Relaxed structures: LaPtGaN

A uniaxial stress strained LaPtGaN along [100]. Positive strain is tensile. Indices refer to the conventional cell of the ordered crystal (P4/nmm). The atoms and the rest of the lattice relaxed, so that the only stress is the imposed one.

LaPtGaN (P4/nmm), relaxed in PBEsol (Quantum ESPRESSO):
{"group": "P4/nmm", "origin": 2, "cell": {"a": 3.925, "c": 8.955}, "sites": [["Ga", "2c", 0.25, 0.25, 0.1694], ["La", "2c", 0.25, 0.25, 0.6439], ["N", "2c", 0.25, 0.25, 0.384], ["Pt", "2a", 0.25, 0.75, 0]]}

LaPtGaN (P4/nmm), -1.2% uniaxial strain along [100], relaxed in r2SCAN (VASP):
{"group": "Pmmn", "origin": 2, "cell": {"a": 3.925, "b": 3.999, "c": 8.968}, "sites": [["Ga", "2b", 0.25, 0.75, 0.8328], ["La", "2b", 0.25, 0.75, 0.3557], ["N", "2b", 0.25, 0.75, 0.6171], ["Pt", "2a", 0.25, 0.25, 0.9971]]}

LaPtGaN (P4/nmm), -1.2% uniaxial strain along [100], relaxed in PBEsol (Quantum ESPRESSO):
{"group": "Pmmn", "origin": 2, "cell": {"a": 3.877, "b": 3.953, "c": 8.973}, "sites": [["Ga", "2b", 0.25, 0.75, 0.8304], ["La", "2b", 0.25, 0.75, 0.3564], ["N", "2b", 0.25, 0.75, 0.616], ["Pt", "2a", 0.25, 0.25, 0.997]]}

LaPtGaN (P4/nmm), +1.2% uniaxial strain along [100], relaxed in r2SCAN (VASP):
{"group": "Pmmn", "origin": 2, "cell": {"a": 3.948, "b": 4.02, "c": 8.926}, "sites": [["Ga", "2b", 0.25, 0.75, 0.8334], ["La", "2b", 0.25, 0.75, 0.3552], ["N", "2b", 0.25, 0.75, 0.6169], ["Pt", "2a", 0.25, 0.25, 0.9972]]}

LaPtGaN (P4/nmm), +1.2% uniaxial strain along [100], relaxed in PBEsol (Quantum ESPRESSO):
{"group": "Pmmn", "origin": 2, "cell": {"a": 3.896, "b": 3.972, "c": 8.938}, "sites": [["Ga", "2b", 0.25, 0.75, 0.8309], ["La", "2b", 0.25, 0.75, 0.3559], ["N", "2b", 0.25, 0.75, 0.6159], ["Pt", "2a", 0.25, 0.25, 0.9971]]}

LaPtGaN (P4/nmm), +2.4% uniaxial strain along [100], relaxed in r2SCAN (VASP):
{"group": "Pmmn", "origin": 2, "cell": {"a": 3.924, "b": 4.068, "c": 8.903}, "sites": [["Ga", "2b", 0.25, 0.75, 0.8336], ["La", "2b", 0.25, 0.75, 0.3549], ["N", "2b", 0.25, 0.75, 0.6168], ["Pt", "2a", 0.25, 0.25, 0.9945]]}

LaPtGaN (P4/nmm), +2.4% uniaxial strain along [100], relaxed in PBEsol (Quantum ESPRESSO):
{"group": "Pmmn", "origin": 2, "cell": {"a": 3.869, "b": 4.019, "c": 8.918}, "sites": [["Ga", "2b", 0.25, 0.75, 0.8311], ["La", "2b", 0.25, 0.75, 0.3556], ["N", "2b", 0.25, 0.75, 0.6158], ["Pt", "2a", 0.25, 0.25, 0.9942]]}

LaPtGaN (P4/nmm), +2.4% uniaxial strain along [100], other dimensions held, relaxed in r2SCAN (VASP):
{"group": "Pmmn", "origin": 2, "cell": {"a": 3.972, "b": 4.068, "c": 8.949}, "sites": [["Ga", "2b", 0.25, 0.75, 0.8343], ["La", "2b", 0.25, 0.75, 0.3557], ["N", "2b", 0.25, 0.75, 0.6172], ["Pt", "2a", 0.25, 0.25, 0.9963]]}

LaPtGaN (P4/nmm), +2.4% uniaxial strain along [100], other dimensions held, relaxed in PBEsol (Quantum ESPRESSO):
{"group": "Pmmn", "origin": 2, "cell": {"a": 3.925, "b": 4.019, "c": 8.955}, "sites": [["Ga", "2b", 0.25, 0.75, 0.8319], ["La", "2b", 0.25, 0.75, 0.3564], ["N", "2b", 0.25, 0.75, 0.6163], ["Pt", "2a", 0.25, 0.25, 0.9965]]}
